Relaxed structures: HfFe5

A uniaxial stress strained HfFe5 along [110]. Positive strain is tensile. The atoms and the rest of the lattice relaxed, so that the only stress is the imposed one.

HfFe5 (F-43m), +1.2% uniaxial strain along [110], spin-polarized, relaxed in r2SCAN:
{"group": "Imm2", "cell": {"a": 4.825, "b": 4.893, "c": 6.811}, "sites": [["Fe", "2b", 0, 0.5, 0.751], ["Fe", "4c", 0.2495, 0, 0.624], ["Fe", "4d", 0, 0.2493, 0.3754], ["Hf", "2a", 0, 0, 0.0003]]}

HfFe5 (F-43m), +1.2% uniaxial strain along [110], spin-polarized, relaxed in PBEsol:
{"group": "Imm2", "cell": {"a": 4.724, "b": 4.792, "c": 6.668}, "sites": [["Fe", "2b", 0, 0.5, 0.2489], ["Fe", "4c", 0.2488, 0, 0.3763], ["Fe", "4d", 0, 0.2486, 0.6243], ["Hf", "2a", 0, 0, 0.9997]]}

HfFe5 (F-43m), +1.2% uniaxial strain along [110], spin-polarized, relaxed in HSE06:
{"group": "Imm2", "cell": {"a": 4.887, "b": 4.958, "c": 6.904}, "sites": [["Fe", "2b", 0, 0.5, 0.751], ["Fe", "4c", 0.2494, 0, 0.6239], ["Fe", "4d", 0, 0.2492, 0.3754], ["Hf", "2a", 0, 0, 0.0004]]}

HfFe5 (F-43m), +2.4% uniaxial strain along [110], spin-polarized, relaxed in r2SCAN:
{"group": "Imm2", "cell": {"a": 4.816, "b": 4.951, "c": 6.785}, "sites": [["Fe", "2b", 0, 0.5, 0.7519], ["Fe", "4c", 0.2498, 0, 0.6235], ["Fe", "4d", 0, 0.2495, 0.3753], ["Hf", "2a", 0, 0, 0.0005]]}

HfFe5 (F-43m), +2.4% uniaxial strain along [110], spin-polarized, relaxed in PBEsol:
{"group": "Imm2", "cell": {"a": 4.714, "b": 4.849, "c": 6.639}, "sites": [["Fe", "2b", 0, 0.5, 0.7519], ["Fe", "4c", 0.2492, 0, 0.6232], ["Fe", "4d", 0, 0.2488, 0.3756], ["Hf", "2a", 0, 0, 0.0005]]}

HfFe5 (F-43m), +2.4% uniaxial strain along [110], spin-polarized, relaxed in HSE06:
{"group": "Imm2", "cell": {"a": 4.877, "b": 5.017, "c": 6.879}, "sites": [["Fe", "2b", 0, 0.5, 0.752], ["Fe", "4c", 0.2497, 0, 0.6234], ["Fe", "4d", 0, 0.2494, 0.3753], ["Hf", "2a", 0, 0, 0.0007]]}

HfFe5 (F-43m), +3.6% uniaxial strain along [110], spin-polarized, relaxed in r2SCAN:
{"group": "Imm2", "cell": {"a": 4.807, "b": 5.009, "c": 6.759}, "sites": [["Fe", "2b", 0, 0.5, 0.7527], ["Fe", "4c", 0.2499, 0.5, 0.123], ["Fe", "4d", 0, 0.2497, 0.3753], ["Hf", "2a", 0, 0, 0.0007]]}

HfFe5 (F-43m), +3.6% uniaxial strain along [110], spin-polarized, relaxed in PBEsol:
{"group": "Imm2", "cell": {"a": 4.704, "b": 4.906, "c": 6.61}, "sites": [["Fe", "2b", 0, 0.5, 0.2474], ["Fe", "4c", 0.2495, 0, 0.3773], ["Fe", "4d", 0, 0.249, 0.6244], ["Hf", "2a", 0, 0, 0.9992]]}

HfFe5 (F-43m), +3.6% uniaxial strain along [110], spin-polarized, relaxed in HSE06:
{"group": "Imm2", "cell": {"a": 4.867, "b": 5.076, "c": 6.855}, "sites": [["Fe", "2b", 0, 0.5, 0.2471], ["Fe", "4c", 0.25, 0, 0.3772], ["Fe", "4d", 0, 0.2496, 0.6248], ["Hf", "2a", 0, 0, 0.999]]}

HfFe5 (F-43m), +3.6% uniaxial strain along [110], other dimensions held, spin-polarized, relaxed in r2SCAN:
{"group": "Imm2", "cell": {"a": 4.835, "b": 5.009, "c": 6.838}, "sites": [["Fe", "2b", 0, 0.5, 0.7525], ["Fe", "4c", 0.2499, 0, 0.6233], ["Fe", "4d", 0, 0.2494, 0.3751], ["Hf", "2a", 0, 0, 0.0007]]}

HfFe5 (F-43m), +3.6% uniaxial strain along [110], other dimensions held, spin-polarized, relaxed in PBEsol:
{"group": "Imm2", "cell": {"a": 4.735, "b": 4.906, "c": 6.696}, "sites": [["Fe", "2b", 0, 0.5, 0.7526], ["Fe", "4c", 0.2493, 0, 0.6231], ["Fe", "4d", 0, 0.2489, 0.3753], ["Hf", "2a", 0, 0, 0.0006]]}

HfFe5 (F-43m), +3.6% uniaxial strain along [110], other dimensions held, spin-polarized, relaxed in HSE06:
{"group": "Imm2", "cell": {"a": 4.899, "b": 5.076, "c": 6.929}, "sites": [["Fe", "2b", 0, 0.5, 0.7527], ["Fe", "4c", 0.2498, 0, 0.6231], ["Fe", "4d", 0, 0.2493, 0.3751], ["Hf", "2a", 0, 0, 0.0009]]}
